Trigonal Sc2SeTe from first principles

Sc2SeTe was built from Sc2SeS (R3m) by replacing S by Te.

Method
The geometry is from r2SCAN (our DFT code, 500 eV cutoff) under symmetry constraints. Values from the hybrid HSE06 (our DFT code) follow a separate relaxation.

Computing times, on virtual CPUs of a shared AMD EPYC server
Method | k-points | One run
r2SCAN (our DFT code) | 12×12×12 | 77 s on 1 CPU
TPSS (VASP) | 12×12×12 | not given
HSE06 (our DFT code) | 10×10×10 | 84 s on 8 CPUs
One run is the wall time to compute the 4-atom cell from scratch, at fixed geometry with those k-points, plus any analysis of its bands, orbitals and charges, which differs between methods.

The plasma energy is the unscreened one, from the bands' slopes on the Fermi surface, which was sampled on a fine grid of its own, and not on the k-mesh. It is not the plasmon's energy, which is shifted by transitions between bands. Among metals that have been measured, Drude fits to optical data mostly come within 10% of such values for simple and noble metals. They are up to about 40% lower for transition metals and their compounds, and lower still for strongly correlated ones. The mean over directions is a root mean square. The resistivity is only the part that phonons cause in a perfect, ordered crystal, by the Boltzmann equation with harmonic phonons and no thermal expansion. In tests, half of 74 compounds measured 1.1 to 2 times r2SCAN's value, or 1.2 to 2.1 times PBEsol's, in part from their defects. A quarter measured more, carbides often several times as much, and a few about a third less than was computed. The mean over directions is the inverse of the mean conductivity, and is near a polycrystal's value. HSE06 tends to make a metal's bands too wide and its moments too large, so a GGA is often nearer to measurement.

Structure
The crystal is trigonal (R3m). Its primitive cell in POSCAR format:
Sc2SeTe
1.0
1.9371 3.3552 0
-1.9371 3.3552 0
0 -2.2368 7.1101
Te Sc Se
1 2 1
Direct
0.4055 0.4055 0.2166
0.9859 0.9859 0.9577
0.8286 0.8286 0.4859
0.5753 0.5753 0.726

Properties
Method | Formation energy (eV/atom) | Volume per atom (Å³) | Resistivity from phonons at 300 K (mean over directions), in μΩ cm | Drude plasma energy (mean over directions), in eV
r2SCAN | −1.486 | 23.11 | 81.2 | 2.51
HSE06 | −1.446 | 22.82 | n/a | n/a

It has no band gap in r2SCAN, and the states at the Fermi level are mainly Sc d. It has none in HSE06 either. PBEsol in our DFT code disagrees on the resistivity from phonons at 300 K (mean over directions), giving 59.7 μΩ cm.

Stability
At 0 K, r2SCAN finds no imaginary vibration in a supercell of 256 atoms.